Computed properties of TaMo3N4 (P-3m1)

The starting structure is that of MoN (P6_3/mmc), with 1/4 of the Mo replaced by Ta in one ordered arrangement.

How was it computed?
We optimised the atoms and lattice with plane-wave PBE in ABINIT, keeping the symmetry. For comparison we relaxed it with the machine-learned potential PET-OMat-S.

Computing times, on virtual CPUs of a shared server
Method | k-points | One run
PBE (ABINIT) | 14×14×3 | 2.4 min on 12 CPUs
r2SCAN (GPAW) | 14×14×3 | not given
PET-OMat-S | n/a | under 1 s on 1 CPU
One run is the wall time to compute the 8-atom cell from scratch, at fixed geometry with those k-points, plus any analysis of its bands, orbitals and charges, which differs between methods.

The density of states is a broadened average over interpolated bands, and can be 20% or more from the value at the Fermi level itself.

Where are the atoms?
The crystal is trigonal, P-3m1 (No. 164), with a = 2.873 Å, c = 11.520 Å. Its sites are N 2d (2/3, 1/3, 0.3677), 2d (2/3, 1/3, 0.1279); Mo 2c (0, 0, 0.2469), 1a (0, 0, 0); Ta 1b (0, 0, 1/2).

What is known of its stability?
At 0 K, PET-OMat-S finds no imaginary vibration in a supercell of 32 atoms.

What does the calculation predict?
Property | Method and value
Formation energy (eV/atom) | PBE gives −0.536, PET-OMat-S gives −0.601
Volume per atom (Å³) | PBE gives 10.30, PET-OMat-S gives 10.29
Bulk modulus (GPa) | PET-OMat-S gives 349
Density of states at E_F (states/eV per atom) | PBE gives 0.37

It has no band gap in PBE, and the states at the Fermi level are mainly Mo d.